Crystal record: CdPb3SSeTe2 (Cm)

This crystal was modelled from Cd4SSeTe2 (I-42m) by replacing 75% of the Cd by Zn in an ordered pattern, then replacing Zn by Pb.

How was it computed?
Structure relaxed by r2SCAN in our DFT code. Relaxed separately: the hybrid HSE06 (our DFT code), PBEsol (our DFT code) and the machine-learned potential PET-MAD-S 1.6.

Computing times, on virtual CPUs of a shared AMD EPYC server
Method | k-points | One run
r2SCAN (our DFT code) | 5×5×6 | 2.7 min on 1 CPU
PBEsol (our DFT code) | 5×5×6 | 94 s on 1 CPU
mBJ (VASP) | 5×5×6 | not given
HSE06 (our DFT code) | 2×2×3 | 75 s on 1 CPU
r2SCAN0+SOC (our DFT code) | 2×2×3 | 4.6 min on 6 CPUs
PET-MAD-S 1.6 | n/a | under 1 s on 1 CPU
One run is the wall time to compute the 8-atom cell from scratch, at fixed geometry with those k-points, plus any analysis of its bands, orbitals and charges, which differs between methods. Semilocal runs correct the energies, forces and stresses of HSE06 (our DFT code) and r2SCAN0+SOC (our DFT code) for a coarse k-mesh, and a single run's time leaves them out.

The cell's proportions changed by 83% as it relaxed. Spin-orbit coupling is left out of the properties listed below, though the crystal holds Pb and Te. The formation energy's elemental references include the S8 molecule. The HSE06 k-mesh is coarse, which can put its gap about 0.1 eV off.

Where are the atoms?
Monoclinic, Cm (No. 8), with a = 9.180 Å, b = 11.995 Å, c = 6.511 Å, β = 134.8°
S 2a (0.471, 0, 0.944)
Se 2a (0.905, 0, 0.858)
Pb 4b (0.445, 0.2458, 0.893), 2a (0.466, 0, 0.357)
Cd 2a (0.849, 0, 0.209)
Te 4b (0.460, 0.2728, 0.422)

Cd has 1 S at 2.57, 1 Se at 2.67 and 2 Te at 2.90 Å.

What is known of its stability?
At 0 K, r2SCAN finds no imaginary vibration at the zone centre.

What does the calculation predict?
Property | r2SCAN | HSE06 | PBEsol | PET-MAD-S 1.6
Band gap (eV) | 1.09 | 1.32 | 0.47 | n/a
Formation energy (eV/atom) | −0.559 | −0.508 | −0.407 | −0.572
Volume per atom (Å³) | 31.82 | 31.85 | 30.24 | 32.05
Bulk modulus (GPa) | n/a | n/a | 33 | 29
Harmonic-mean electron mass (m_e) | 0.269 | n/a | 0.195 | n/a
Harmonic-mean hole mass (m_e) | 0.15 | 0.15 | 0.11 | n/a
Shear modulus (GPa) | n/a | n/a | 19 | 15

In r2SCAN the gap is indirect; the valence edge is mainly Te p and Pb s. VdW-DF2 in the program VASP disagrees on the volume per atom, giving 35.74 Å³.